Relaxed structures: Ga3PAs2

Biaxial strain was applied to Ga3PAs2 in the (0001) plane. Positive strain is tensile. Indices refer to the conventional cell of the ordered crystal (P3m1). On the cubic axes of the simpler crystal in which P and As aren't told apart, (0001) is of the type {111}. The atoms and the rest of the lattice relaxed, so that the only stress is the imposed one.

Ga3PAs2 (P3m1), -1.5% biaxial strain in the (0001) plane, relaxed in PBE:
{"group": "P3m1", "cell": {"a": 3.945, "c": 9.872}, "sites": [["As", "1b", "1/3", "2/3", 0.252], ["As", "1c", "2/3", "1/3", 0.9124], ["Ga", "1a", 0, 0, 0.341], ["Ga", "1b", "1/3", "2/3", 0.0011], ["Ga", "1c", "2/3", "1/3", 0.6608], ["P", "1a", 0, 0, 0.5826]]}

Ga3PAs2 (P3m1), -0.75% biaxial strain in the (0001) plane, relaxed in PBE:
{"group": "P3m1", "cell": {"a": 3.975, "c": 9.841}, "sites": [["As", "1b", "1/3", "2/3", 0.2525], ["As", "1c", "2/3", "1/3", 0.9129], ["Ga", "1a", 0, 0, 0.3405], ["Ga", "1b", "1/3", "2/3", 0.0006], ["Ga", "1c", "2/3", "1/3", 0.6604], ["P", "1a", 0, 0, 0.583]]}

Ga3PAs2 (P3m1), +0.75% biaxial strain in the (0001) plane, relaxed in PBE:
{"group": "P3m1", "cell": {"a": 4.035, "c": 9.78}, "sites": [["As", "1b", "1/3", "2/3", 0.2534], ["As", "1c", "2/3", "1/3", 0.914], ["Ga", "1a", 0, 0, 0.3395], ["Ga", "1b", "1/3", "2/3", 0.9997], ["Ga", "1c", "2/3", "1/3", 0.6597], ["P", "1a", 0, 0, 0.5837]]}
